Cubic Mo4Co3Ni5Sn4 from first principles

Mo4Co3Ni5Sn4 was derived from VCo2Sn (Fm-3m) by replacing 62.5% of the Co by Ni in an ordered pattern, then replacing V by Mo.

Method
VASP relaxed the cell in PBE, with PBE PAW potentials (Co, Ni, Mo_sv, Sn_d), a 500 eV cutoff, Gaussian smearing of 0.1 eV. That geometry also served for r2SCAN (VASP). A copy was also relaxed with the machine-learned potential SevenNet-0.

Computing times, on virtual CPUs of a shared server
Method | k-points | One run
PBE (VASP) | 5×5×5 | 48 s on 8 CPUs
r2SCAN (VASP) | 5×5×5 | 6.8 min on 2 CPUs
SevenNet-0 | n/a | under 1 s on 1 CPU
One run is the wall time to compute the 16-atom cell from scratch, at fixed geometry with those k-points, plus any analysis of its bands, orbitals and charges, which differs between methods.

A machine-learned potential finds that this structure, once disturbed, distorts and gains at least 33 meV per atom. The density of states is a broadened average over interpolated bands, and can be 20% or more from the value at the Fermi level itself. The properties listed below are for a state with no moment on Co or Ni.

Structure
Cubic, P-43m (No. 215), with a = 6.112 Å
Mo 4e (0.259, 0.259, 0.741)
Ni 3d (0, 0, 1/2), 1b (1/2, 1/2, 1/2), 1a (0, 0, 0)
Co 3c (0, 1/2, 1/2)
Sn 4e (0.246, 0.246, 0.246)

Properties
Formation energy (eV/atom): PBE gives 0.123, SevenNet-0 gives −0.013
Volume per atom (Å³): PBE gives 14.27, SevenNet-0 gives 14.47
Density of states within 0.4 eV of E_F (states/eV per atom): PBE gives 1.27, r2SCAN gives 1.11

It has no band gap in PBE, and the states at the Fermi level are mainly Mo d, Co d and Ni d.

Stability
At 0 K, SevenNet-0 finds it unstable, with imaginary vibration at the zone centre (down to 72i cm⁻¹). In PBE it is unstable against its elements.